Relaxed structures: TaSi2

One point defect at a time was put into TaSi2: Si vacancy (site 1 of 2); Ta vacancy. The perfect cell has 27 atoms. Its lattice was held, and the atoms relaxed.

A neutral Si vacancy (site 1 of 2) in TaSi2 (P3212), 27-atom cell, relaxed in r2SCAN (VASP):
{"group": "C2", "cell": {"a": 13.964, "b": 8.282, "c": 8.117, "beta": 123.89}, "sites": [["Si", "2b", 0, 0.645, 0.5], ["Si", "4c", 0.0272, 0.0874, 0.226], ["Si", "4c", 0.0314, 0.4177, 0.24], ["Si", "4c", 0.1319, 0.9243, 0.0998], ["Si", "4c", 0.14, 0.5779, 0.1179], ["Si", "4c", 0.1608, 0.1645, 0.821], ["Si", "4c", 0.1672, 0.8398, 0.8349], ["Si", "4c", 0.188, 0.5751, 0.5486], ["Si", "4c", 0.2003, 0.9216, 0.5683], ["Ta", "2b", 0, 0.9871, 0.5], ["Ta", "4c", 0.0304, 0.7537, 0.2281], ["Ta", "4c", 0.1368, 0.2512, 0.1065], ["Ta", "4c", 0.1706, 0.4996, 0.8409], ["Ta", "4c", 0.2002, 0.2511, 0.5595]]}

A neutral Si vacancy (site 1 of 2) in TaSi2 (P3212), 27-atom cell, relaxed in PBEsol (VASP):
{"group": "C2", "cell": {"a": 13.949, "b": 8.253, "c": 8.104, "beta": 124.01}, "sites": [["Si", "2b", 0, 0.6449, 0.5], ["Si", "4c", 0.0276, 0.0868, 0.2264], ["Si", "4c", 0.0309, 0.4168, 0.2406], ["Si", "4c", 0.1325, 0.9232, 0.1007], ["Si", "4c", 0.1393, 0.5784, 0.1164], ["Si", "4c", 0.1606, 0.1656, 0.8211], ["Si", "4c", 0.1673, 0.8387, 0.8346], ["Si", "4c", 0.1895, 0.5767, 0.5503], ["Si", "4c", 0.1998, 0.9213, 0.5673], ["Ta", "2b", 0, 0.9875, 0.5], ["Ta", "4c", 0.0302, 0.7533, 0.2279], ["Ta", "4c", 0.1369, 0.251, 0.1071], ["Ta", "4c", 0.1706, 0.4999, 0.8404], ["Ta", "4c", 0.1995, 0.2517, 0.5596]]}
